Relaxed structures: CaMg5Cu2

Films of CaMg5Cu2 were cut with (010) or (100) faces. Each has the bulk's composition, and bare surfaces. Indices refer to the conventional cell of the ordered crystal (Immm). The in-plane lattice was held at the bulk's, and all atoms relaxed.

CaMg5Cu2 (Immm), relaxed in LDA (our DFT code):
{"group": "Immm", "cell": {"a": 4.021, "b": 8.048, "c": 10.009}, "sites": [["Ca", "2a", 0, 0, 0], ["Cu", "4j", 0, 0.5, 0.2606], ["Mg", "2d", 0, 0.5, 0], ["Mg", "8l", 0, 0.1889, 0.341]]}

The (010) surface of CaMg5Cu2 (Immm), 12.3 Å film, relaxed in LDA (our DFT code):
24
Lattice="10.0099 0 0 0 4.0203 0 0 0 24.2651" pbc="T T F"
Mg 2.072 2.01 6.601
Mg 7.938 2.01 6.601
Mg 0 0 7.774
Cu 2.619 0 8.124
Cu 7.391 0 8.124
Ca 5.005 2.01 8.328
Mg 1.538 2.01 9.601
Mg 8.472 2.01 9.601
Mg 3.376 0 10.632
Mg 6.634 0 10.632
Ca 0 0 12.133
Cu 2.36 2.01 12.133
Mg 5.005 2.01 12.133
Cu 7.65 2.01 12.133
Mg 3.376 0 13.633
Mg 6.634 0 13.633
Mg 1.538 2.01 14.664
Mg 8.472 2.01 14.664
Ca 5.005 2.01 15.937
Cu 2.619 0 16.141
Cu 7.391 0 16.141
Mg 0 0 16.491
Mg 2.072 2.01 17.664
Mg 7.938 2.01 17.664

The (100) surface of CaMg5Cu2 (Immm), 10.2 Å film, relaxed in r2SCAN (our DFT code):
40
Lattice="10.2339 0 0 0 8.1997 0 0 0 21.1509" pbc="T T F"
Mg 5.117 0 6.317
Mg 1.639 2.508 6.462
Mg 8.595 2.508 6.462
Mg 1.639 5.691 6.462
Mg 8.595 5.691 6.462
Cu 2.483 0 6.654
Cu 7.751 0 6.654
Ca 5.117 4.1 6.735
Cu 2.659 4.1 8.44
Cu 7.574 4.1 8.44
Ca 0 0 8.548
Mg 3.514 1.544 8.543
Mg 6.72 1.544 8.543
Mg 0 4.1 8.493
Mg 3.514 6.656 8.543
Mg 6.72 6.656 8.543
Cu 2.466 0 10.575
Mg 5.117 0 10.575
Cu 7.768 0 10.575
Mg 1.63 2.583 10.575
Mg 8.604 2.583 10.575
Ca 5.117 4.1 10.575
Mg 1.63 5.616 10.575
Mg 8.604 5.616 10.575
Ca 0 0 12.602
Mg 3.514 1.544 12.608
Mg 6.72 1.544 12.608
Mg 3.514 6.656 12.608
Mg 6.72 6.656 12.608
Mg 0 4.1 12.658
Cu 2.659 4.1 12.711
Cu 7.574 4.1 12.711
Ca 5.117 4.1 14.416
Cu 2.483 0 14.497
Cu 7.751 0 14.497
Mg 1.639 2.508 14.689
Mg 8.595 2.508 14.689
Mg 1.639 5.691 14.689
Mg 8.595 5.691 14.689
Mg 5.117 0 14.834

The (100) surface of CaMg5Cu2 (Immm), 10.2 Å film, relaxed in PBEsol (VASP):
40
Lattice="10.1917 0 0 0 8.1788 0 0 0 21.1509" pbc="T T F"
Mg 5.096 0 6.316
Mg 1.636 2.502 6.464
Mg 8.556 2.502 6.464
Mg 1.636 5.677 6.464
Mg 8.556 5.677 6.464
Cu 2.462 0 6.686
Cu 7.73 0 6.686
Ca 5.096 4.089 6.765
Mg 0 4.089 8.491
Cu 2.654 4.089 8.458
Cu 7.538 4.089 8.458
Ca 0 0 8.56
Mg 3.507 1.547 8.557
Mg 6.684 1.547 8.557
Mg 3.507 6.632 8.557
Mg 6.684 6.632 8.557
Cu 2.448 0 10.575
Mg 5.096 0 10.575
Cu 7.744 0 10.575
Mg 1.609 2.571 10.575
Mg 8.582 2.571 10.575
Ca 5.096 4.089 10.575
Mg 1.609 5.608 10.575
Mg 8.582 5.608 10.575
Ca 0 0 12.591
Mg 3.507 1.547 12.594
Mg 6.684 1.547 12.594
Mg 3.507 6.632 12.594
Mg 6.684 6.632 12.594
Mg 0 4.089 12.66
Cu 2.654 4.089 12.693
Cu 7.538 4.089 12.693
Ca 5.096 4.089 14.386
Cu 2.462 0 14.465
Cu 7.73 0 14.465
Mg 1.636 2.502 14.687
Mg 8.556 2.502 14.687
Mg 1.636 5.677 14.687
Mg 8.556 5.677 14.687
Mg 5.096 0 14.835

The (100) surface of CaMg5Cu2 (Immm), 10.2 Å film, relaxed in LDA (our DFT code):
40
Lattice="10.0099 0 0 0 8.0483 0 0 0 21.1509" pbc="T T F"
Mg 5.005 0 6.364
Mg 1.622 2.451 6.509
Mg 8.388 2.451 6.509
Mg 1.622 5.597 6.509
Mg 8.388 5.597 6.509
Cu 2.423 0 6.776
Cu 7.587 0 6.776
Ca 5.005 4.024 6.837
Mg 0 4.024 8.497
Cu 2.604 4.024 8.479
Cu 7.406 4.024 8.479
Ca 0 0 8.593
Mg 3.443 1.527 8.597
Mg 6.567 1.527 8.597
Mg 3.443 6.521 8.597
Mg 6.567 6.521 8.597
Cu 2.398 0 10.575
Mg 5.005 0 10.575
Cu 7.612 0 10.575
Mg 1.578 2.536 10.575
Mg 8.431 2.536 10.575
Ca 5.005 4.024 10.575
Mg 1.578 5.513 10.575
Mg 8.431 5.513 10.575
Ca 0 0 12.558
Mg 3.443 1.527 12.554
Mg 6.567 1.527 12.554
Mg 3.443 6.521 12.554
Mg 6.567 6.521 12.554
Mg 0 4.024 12.654
Cu 2.604 4.024 12.672
Cu 7.406 4.024 12.672
Ca 5.005 4.024 14.314
Cu 2.423 0 14.375
Cu 7.587 0 14.375
Mg 1.622 2.451 14.642
Mg 8.388 2.451 14.642
Mg 1.622 5.597 14.642
Mg 8.388 5.597 14.642
Mg 5.005 0 14.787

The (100) surface of CaMg5Cu2 (Immm), 10.2 Å film, relaxed in r2SCAN+rVV10 (our DFT code):
40
Lattice="10.2045 0 0 0 8.1823 0 0 0 21.1509" pbc="T T F"
Mg 5.102 0 6.313
Mg 1.637 2.503 6.458
Mg 8.568 2.503 6.458
Mg 1.637 5.679 6.458
Mg 8.568 5.679 6.458
Cu 2.473 0 6.667
Cu 7.731 0 6.667
Ca 5.102 4.091 6.733
Cu 2.653 4.091 8.445
Cu 7.551 4.091 8.445
Mg 3.506 1.542 8.547
Mg 6.699 1.542 8.547
Mg 0 4.091 8.491
Mg 3.506 6.64 8.547
Mg 6.699 6.64 8.547
Ca 0 0 8.554
Cu 2.455 0 10.575
Mg 5.102 0 10.575
Cu 7.749 0 10.575
Mg 1.623 2.578 10.575
Mg 8.582 2.578 10.575
Ca 5.102 4.091 10.575
Mg 1.623 5.605 10.575
Mg 8.582 5.605 10.575
Ca 0 0 12.597
Mg 3.506 1.542 12.604
Mg 6.699 1.542 12.604
Mg 3.506 6.64 12.604
Mg 6.699 6.64 12.604
Mg 0 4.091 12.66
Cu 2.653 4.091 12.706
Cu 7.551 4.091 12.706
Ca 5.102 4.091 14.418
Cu 2.473 0 14.484
Cu 7.731 0 14.484
Mg 1.637 2.503 14.693
Mg 8.568 2.503 14.693
Mg 1.637 5.679 14.693
Mg 8.568 5.679 14.693
Mg 5.102 0 14.838
